Relaxed structures: Cd2Zn2Se3Te

In Cd2Zn2Se3Te, a fraction x of the Cd atoms was replaced by Hg. Every composition used one cell of 8 atoms with 2 of these sites, and the atoms and the lattice relaxed.

Cd2Zn2Se3Te (C2), relaxed in LDA (CP2K):
{"group": "C2", "cell": {"a": 13.094, "b": 5.936, "c": 5.944, "beta": 116.49}, "sites": [["Cd", "4c", 0.129, 0.9988, 0.8693], ["Se", "2b", 0, 0.735, 0.5], ["Se", "4c", 0.2499, 0.2622, 0.7229], ["Te", "2a", 0, 0.2891, 0], ["Zn", "4c", 0.1302, 0.5215, 0.3927]]}

CdHgZn2Se3Te (P1), relaxed in PBEsol (our DFT code):
8
Lattice="6.6042 -2.9933 0.0027 6.6044 2.9939 0.0026 -2.6761 -0.0002 5.3665" pbc="T T T"
Te 6.582 -1.245 0.016
Cd 11.159 -0.019 0.7
Se 2.578 -1.433 1.486
Zn 7.296 0.131 2.124
Se 5.275 1.397 2.673
Zn 3.266 0.125 3.251
Se 7.982 -1.428 3.884
Hg -0.671 0.014 4.67

CdHgZn2Se3Te (P1), relaxed in r2SCAN (our DFT code):
8
Lattice="6.6437 -3.0185 -0.0038 6.6438 3.0186 -0.0036 -2.6973 0.0002 5.4151" pbc="T T T"
Te 6.622 -1.254 0.012
Cd 11.22 -0.022 0.696
Se 2.591 -1.442 1.503
Zn 7.343 0.132 2.136
Se 5.306 1.402 2.688
Zn 3.283 0.126 3.278
Se 8.032 -1.437 3.904
Hg -0.687 0.016 4.706

CdHgZn2Se3Te (P1), relaxed in BEEF-vdW (VASP):
8
Lattice="6.7833 -3.076 -0.0023 6.7879 3.0861 -0.0038 -2.7543 -0.0034 5.528" pbc="T T T"
Te 6.756 -1.269 0.018
Cd 11.47 -0.012 0.711
Se 2.649 -1.476 1.539
Zn 7.506 0.141 2.178
Se 5.417 1.426 2.739
Zn 3.351 0.126 3.351
Se 8.206 -1.457 3.987
Hg -0.711 0.02 4.802

CdHgZn2Se3Te (P1), relaxed in PBE0 (our DFT code):
8
Lattice="6.6759 -3.0226 0.0054 6.6753 3.0214 0.0057 -2.7027 0.0005 5.4163" pbc="T T T"
Te 6.66 -1.272 0.017
Cd 11.279 -0.018 0.714
Se 2.608 -1.443 1.493
Zn 7.376 0.131 2.145
Se 5.333 1.418 2.704
Zn 3.301 0.126 3.287
Se 8.065 -1.443 3.932
Hg -0.677 0.015 4.71

CdHgZn2Se3Te (P1), relaxed in LDA (CP2K):
8
Lattice="6.5559 -2.9715 0.0018 6.5559 2.9713 0.002 -2.6571 0.0003 5.3267" pbc="T T T"
Te 6.539 -1.237 0.011
Cd 11.074 -0.016 0.695
Se 2.553 -1.422 1.481
Zn 7.234 0.13 2.104
Se 5.232 1.385 2.653
Zn 3.239 0.127 3.229
Se 7.923 -1.414 3.85
Hg -0.647 0.005 4.635

Hg2Zn2Se3Te (C2), relaxed in HSE06 (our DFT code):
{"group": "C2", "cell": {"a": 13.387, "b": 6.051, "c": 6.061, "beta": 116.44}, "sites": [["Hg", "4c", 0.1255, 0.0001, 0.8712], ["Se", "2b", 0, 0.7336, 0.5], ["Se", "4c", 0.2496, 0.26, 0.7247], ["Te", "2a", 0, 0.2923, 0], ["Zn", "4c", 0.1322, 0.5215, 0.3967]]}
